Computed properties of Re4S3Se4Te (Pm)

Re4S3Se4Te was derived from Mo4S3Se4Te (Pm; itself made from Mo2S3Te by substitution) by replacing Mo by Re.

How was it computed?
Structure relaxed by rev-vdW-DF2 in the program VASP.

Computing times, on virtual CPUs of a shared server
Method | k-points | One run
rev-vdW-DF2 (VASP) | 5×9×3 | 3.3 min on 4 CPUs
One run is the wall time to compute the 12-atom cell from scratch, at fixed geometry with those k-points, plus any analysis of its bands, orbitals and charges, which differs between methods.

A machine-learned potential finds that this structure, once disturbed, distorts and gains at least 5 meV per atom. The density of states is a broadened average over interpolated bands, and can be 20% or more from the value at the Fermi level itself. The formation energy's elemental references include the S8 molecule.

Where are the atoms?
The crystal is monoclinic (Pm). Its primitive cell in fractional coordinates:
a, b, c = 5.842, 3.119, 13.335 Å; α, β, γ = 90°, 90.54°, 90°
S 0.1498 0.5 0.8736
S 0.3523 0 0.3879
S 0.8641 0.5 0.3651
Se 0.142 0.5 0.605
Se 0.6368 0 0.86
Se 0.6288 0 0.6339
Se 0.8681 0.5 0.1485
Re 0.2694 0 0.7476
Re 0.2276 0.5 0.2658
Re 0.8654 0.5 0.7465
Re 0.6381 0 0.2631
Te 0.3576 0 0.1029

What does the calculation predict?
Formation energy (eV/atom): rev-vdW-DF2 gives −0.247
Volume per atom (Å³): rev-vdW-DF2 gives 20.25
Density of states within 0.4 eV of E_F (states/eV per atom): rev-vdW-DF2 gives 0.31

It has no band gap in rev-vdW-DF2, and the states at the Fermi level are mainly Re d.